Relaxed structures: CoFe

In CoFe, a fraction x of the Fe atoms was replaced by Mn. Every composition used one cell of 8 atoms with 4 of these sites, and the atoms and the lattice relaxed.

Co4MnFe3 (Im-3m), spin-polarized, relaxed in PBEsol (our DFT code):
{"group": "Im-3m", "cell": {"a": 5.619}, "sites": [["Co", "8c", 0.25, 0.25, 0.25], ["Fe", "6b", 0, 0, 0.5], ["Mn", "2a", 0, 0, 0]]}

Co4MnFe3 (Im-3m), spin-polarized, relaxed in r2SCAN+rVV10 (our DFT code):
{"group": "Im-3m", "cell": {"a": 5.669}, "sites": [["Co", "8c", 0.25, 0.25, 0.25], ["Fe", "6b", 0, 0, 0.5], ["Mn", "2a", 0, 0, 0]]}

Co4MnFe3 (Im-3m), spin-polarized, relaxed in HSE06 (our DFT code):
{"group": "Im-3m", "cell": {"a": 5.743}, "sites": [["Co", "8c", 0.25, 0.25, 0.25], ["Fe", "6b", 0, 0, 0.5], ["Mn", "2a", 0, 0, 0]]}

Co2MnFe (P4/mmm), spin-polarized, relaxed in vdW-DF2 (VASP):
{"group": "P4/mmm", "cell": {"a": 4.124, "c": 2.911}, "sites": [["Co", "2e", 0, 0.5, 0.5], ["Fe", "1c", 0.5, 0.5, 0], ["Mn", "1a", 0, 0, 0]]}

Co2MnFe (P4/mmm), spin-polarized, relaxed in r2SCAN+rVV10 (our DFT code):
{"group": "P4/mmm", "cell": {"a": 4.011, "c": 2.829}, "sites": [["Co", "2e", 0, 0.5, 0.5], ["Fe", "1c", 0.5, 0.5, 0], ["Mn", "1a", 0, 0, 0]]}

Co2MnFe (P4/mmm), spin-polarized, relaxed in HSE06 (our DFT code):
{"group": "P4/mmm", "cell": {"a": 4.128, "c": 2.905}, "sites": [["Co", "2e", 0, 0.5, 0.5], ["Fe", "1c", 0.5, 0.5, 0], ["Mn", "1a", 0, 0, 0]]}

Co4Mn3Fe (Im-3m), spin-polarized, relaxed in r2SCAN+rVV10 (our DFT code):
{"group": "Im-3m", "cell": {"a": 5.664}, "sites": [["Co", "8c", 0.25, 0.25, 0.25], ["Fe", "2a", 0, 0, 0], ["Mn", "6b", 0, 0, 0.5]]}

Co4Mn3Fe (Im-3m), spin-polarized, relaxed in HSE06 (our DFT code):
{"group": "Im-3m", "cell": {"a": 5.942}, "sites": [["Co", "8c", 0.25, 0.25, 0.25], ["Fe", "2a", 0, 0, 0], ["Mn", "6b", 0, 0, 0.5]]}

CoMn (Pm-3m), spin-polarized, relaxed in vdW-DF2 (VASP):
{"group": "Pm-3m", "cell": {"a": 2.91}, "sites": [["Co", "1b", 0.5, 0.5, 0.5], ["Mn", "1a", 0, 0, 0]]}

CoMn (Pm-3m), spin-polarized, relaxed in r2SCAN+rVV10 (our DFT code):
{"group": "Pm-3m", "cell": {"a": 2.832}, "sites": [["Co", "1b", 0.5, 0.5, 0.5], ["Mn", "1a", 0, 0, 0]]}

CoMn (Pm-3m), spin-polarized, relaxed in HSE06 (our DFT code) (doubtful):
{"group": "Pm-3m", "cell": {"a": 3.039}, "sites": [["Co", "1b", 0.5, 0.5, 0.5], ["Mn", "1a", 0, 0, 0]]}
